Relaxed structures: Y4P3Sb

In Y4P3Sb, every Y atom was replaced by La, Gd or Lu. Each began in the structure of Y4P3Sb, and the atoms and the lattice relaxed within its symmetry.

Y4P3Sb (Cmmm), relaxed in PBEsol:
{"group": "Cmmm", "cell": {"a": 8.135, "b": 11.475, "c": 4.039}, "sites": [["P", "2d", 0, 0, 0.5], ["P", "4e", 0.25, 0.25, 0], ["Sb", "2c", 0, 0.5, 0.5], ["Y", "4g", 0.2343, 0, 0], ["Y", "4j", 0, 0.2424, 0.5]]}

La4P3Sb (Cmmm), relaxed in r2SCAN:
{"group": "Cmmm", "cell": {"a": 8.775, "b": 12.397, "c": 4.374}, "sites": [["La", "4g", 0.237, 0, 0], ["La", "4j", 0, 0.2437, 0.5], ["P", "2d", 0, 0, 0.5], ["P", "4e", 0.25, 0.25, 0], ["Sb", "2c", 0, 0.5, 0.5]]}

La4P3Sb (Cmmm), relaxed in HSE06:
{"group": "Cmmm", "cell": {"a": 8.738, "b": 12.343, "c": 4.356}, "sites": [["La", "4g", 0.237, 0, 0], ["La", "4j", 0, 0.2437, 0.5], ["P", "2d", 0, 0, 0.5], ["P", "4e", 0.25, 0.25, 0], ["Sb", "2c", 0, 0.5, 0.5]]}

Gd4P3Sb (Cmmm), spin-polarized, relaxed in r2SCAN:
{"group": "Cmmm", "cell": {"a": 8.33, "b": 11.76, "c": 4.144}, "sites": [["Gd", "4g", 0.2354, 0, 0], ["Gd", "4j", 0, 0.243, 0.5], ["P", "2d", 0, 0, 0.5], ["P", "4e", 0.25, 0.25, 0], ["Sb", "2c", 0, 0.5, 0.5]]}

Gd4P3Sb (Cmmm), spin-polarized, relaxed in HSE06:
{"group": "Cmmm", "cell": {"a": 8.326, "b": 11.753, "c": 4.141}, "sites": [["Gd", "4g", 0.2355, 0, 0], ["Gd", "4j", 0, 0.2431, 0.5], ["P", "2d", 0, 0, 0.5], ["P", "4e", 0.25, 0.25, 0], ["Sb", "2c", 0, 0.5, 0.5]]}

Lu4P3Sb (Cmmm), relaxed in r2SCAN:
{"group": "Cmmm", "cell": {"a": 8.03, "b": 11.331, "c": 3.989}, "sites": [["Lu", "4g", 0.234, 0, 0], ["Lu", "4j", 0, 0.2424, 0.5], ["P", "2d", 0, 0, 0.5], ["P", "4e", 0.25, 0.25, 0], ["Sb", "2c", 0, 0.5, 0.5]]}

Lu4P3Sb (Cmmm), relaxed in HSE06:
{"group": "Cmmm", "cell": {"a": 8.067, "b": 11.374, "c": 4.002}, "sites": [["Lu", "4g", 0.2344, 0, 0], ["Lu", "4j", 0, 0.2427, 0.5], ["P", "2d", 0, 0, 0.5], ["P", "4e", 0.25, 0.25, 0], ["Sb", "2c", 0, 0.5, 0.5]]}

La4P3Sb (Cmmm), held on the lattice of Y4P3Sb, relaxed in PBEsol:
{"group": "Cmmm", "cell": {"a": 8.135, "b": 11.474, "c": 4.039}, "sites": [["La", "4g", 0.2355, 0, 0], ["La", "4j", 0, 0.2429, 0.5], ["P", "2d", 0, 0, 0.5], ["P", "4e", 0.25, 0.25, 0], ["Sb", "2c", 0, 0.5, 0.5]]}

La4P3Sb (Cmmm), held on the lattice of Y4P3Sb, relaxed in r2SCAN:
{"group": "Cmmm", "cell": {"a": 8.25, "b": 11.642, "c": 4.099}, "sites": [["La", "4g", 0.2359, 0, 0], ["La", "4j", 0, 0.2431, 0.5], ["P", "2d", 0, 0, 0.5], ["P", "4e", 0.25, 0.25, 0], ["Sb", "2c", 0, 0.5, 0.5]]}

La4P3Sb (Cmmm), held on the lattice of Y4P3Sb, relaxed in HSE06:
{"group": "Cmmm", "cell": {"a": 8.227, "b": 11.606, "c": 4.086}, "sites": [["La", "4g", 0.236, 0, 0], ["La", "4j", 0, 0.2431, 0.5], ["P", "2d", 0, 0, 0.5], ["P", "4e", 0.25, 0.25, 0], ["Sb", "2c", 0, 0.5, 0.5]]}
